Relaxed structures: VSn4S8Se2

In VSn4S8Se2, every V atom was replaced by Nb, Mo, Ta or W. Each began in the structure of VSn4S8Se2, and the atoms and the lattice relaxed within its symmetry.

VSn4S8Se2 (P3m1), spin-polarized, relaxed in rev-vdW-DF2 (VASP):
{"group": "P3m1", "cell": {"a": 3.648, "c": 29.346}, "sites": [["S", "1b", "1/3", "2/3", 0.2461], ["S", "1b", "1/3", "2/3", 0.4478], ["S", "1b", "1/3", "2/3", 0.8597], ["S", "1c", "2/3", "1/3", 0.144], ["S", "1c", "2/3", "1/3", 0.3458], ["S", "1c", "2/3", "1/3", 0.5472], ["S", "1c", "2/3", "1/3", 0.7576], ["S", "1c", "2/3", "1/3", 0.9553], ["Se", "1b", "1/3", "2/3", 0.047], ["Se", "1b", "1/3", "2/3", 0.655], ["Sn", "1a", 0, 0, 0.1952], ["Sn", "1a", 0, 0, 0.3968], ["Sn", "1a", 0, 0, 0.5984], ["Sn", "1a", 0, 0, 0.8087], ["V", "1a", 0, 0, 0.9954]]}

NbSn4S8Se2 (P3m1), relaxed in r2SCAN+rVV10 (VASP):
{"group": "P3m1", "cell": {"a": 3.637, "c": 29.989}, "sites": [["Nb", "1a", 0, 0, 0.9968], ["S", "1b", "1/3", "2/3", 0.2475], ["S", "1b", "1/3", "2/3", 0.447], ["S", "1b", "1/3", "2/3", 0.8545], ["S", "1c", "2/3", "1/3", 0.1491], ["S", "1c", "2/3", "1/3", 0.3488], ["S", "1c", "2/3", "1/3", 0.5482], ["S", "1c", "2/3", "1/3", 0.7561], ["S", "1c", "2/3", "1/3", 0.9505], ["Se", "1b", "1/3", "2/3", 0.0503], ["Se", "1b", "1/3", "2/3", 0.652], ["Sn", "1a", 0, 0, 0.1984], ["Sn", "1a", 0, 0, 0.398], ["Sn", "1a", 0, 0, 0.5975], ["Sn", "1a", 0, 0, 0.8053]]}

NbSn4S8Se2 (P3m1), relaxed in rev-vdW-DF2 (VASP):
{"group": "P3m1", "cell": {"a": 3.652, "c": 29.578}, "sites": [["Nb", "1a", 0, 0, 0.9972], ["S", "1b", "1/3", "2/3", 0.2484], ["S", "1b", "1/3", "2/3", 0.4482], ["S", "1b", "1/3", "2/3", 0.8564], ["S", "1c", "2/3", "1/3", 0.1471], ["S", "1c", "2/3", "1/3", 0.3471], ["S", "1c", "2/3", "1/3", 0.5465], ["S", "1c", "2/3", "1/3", 0.7552], ["S", "1c", "2/3", "1/3", 0.9501], ["Se", "1b", "1/3", "2/3", 0.0517], ["Se", "1b", "1/3", "2/3", 0.6534], ["Sn", "1a", 0, 0, 0.1979], ["Sn", "1a", 0, 0, 0.3977], ["Sn", "1a", 0, 0, 0.5973], ["Sn", "1a", 0, 0, 0.8059]]}

MoSn4S8Se2 (P3m1), unstable to distortion according to a learned potential, relaxed in rev-vdW-DF2 (VASP):
{"group": "P3m1", "cell": {"a": 3.636, "c": 29.459}, "sites": [["Mo", "1a", 0, 0, 0.9961], ["S", "1b", "1/3", "2/3", 0.2464], ["S", "1b", "1/3", "2/3", 0.448], ["S", "1b", "1/3", "2/3", 0.8593], ["S", "1c", "2/3", "1/3", 0.1444], ["S", "1c", "2/3", "1/3", 0.3461], ["S", "1c", "2/3", "1/3", 0.5472], ["S", "1c", "2/3", "1/3", 0.7572], ["S", "1c", "2/3", "1/3", 0.9515], ["Se", "1b", "1/3", "2/3", 0.0494], ["Se", "1b", "1/3", "2/3", 0.6549], ["Sn", "1a", 0, 0, 0.1956], ["Sn", "1a", 0, 0, 0.3972], ["Sn", "1a", 0, 0, 0.5984], ["Sn", "1a", 0, 0, 0.8084]]}

TaSn4S8Se2 (P3m1), relaxed in rev-vdW-DF2 (VASP):
{"group": "P3m1", "cell": {"a": 3.65, "c": 29.655}, "sites": [["S", "1b", "1/3", "2/3", 0.2489], ["S", "1b", "1/3", "2/3", 0.4483], ["S", "1b", "1/3", "2/3", 0.8557], ["S", "1c", "2/3", "1/3", 0.1478], ["S", "1c", "2/3", "1/3", 0.3474], ["S", "1c", "2/3", "1/3", 0.5464], ["S", "1c", "2/3", "1/3", 0.7547], ["S", "1c", "2/3", "1/3", 0.9505], ["Se", "1b", "1/3", "2/3", 0.0513], ["Se", "1b", "1/3", "2/3", 0.653], ["Sn", "1a", 0, 0, 0.1985], ["Sn", "1a", 0, 0, 0.3979], ["Sn", "1a", 0, 0, 0.5971], ["Sn", "1a", 0, 0, 0.8052], ["Ta", "1a", 0, 0, 0.9972]]}

WSn4S8Se2 (P3m1), unstable to distortion according to a learned potential, relaxed in rev-vdW-DF2 (VASP):
{"group": "P3m1", "cell": {"a": 3.634, "c": 29.555}, "sites": [["S", "1b", "1/3", "2/3", 0.2472], ["S", "1b", "1/3", "2/3", 0.4481], ["S", "1b", "1/3", "2/3", 0.8583], ["S", "1c", "2/3", "1/3", 0.1455], ["S", "1c", "2/3", "1/3", 0.3465], ["S", "1c", "2/3", "1/3", 0.547], ["S", "1c", "2/3", "1/3", 0.7566], ["S", "1c", "2/3", "1/3", 0.9517], ["Se", "1b", "1/3", "2/3", 0.049], ["Se", "1b", "1/3", "2/3", 0.6544], ["Sn", "1a", 0, 0, 0.1965], ["Sn", "1a", 0, 0, 0.3974], ["Sn", "1a", 0, 0, 0.598], ["Sn", "1a", 0, 0, 0.8075], ["W", "1a", 0, 0, 0.9962]]}
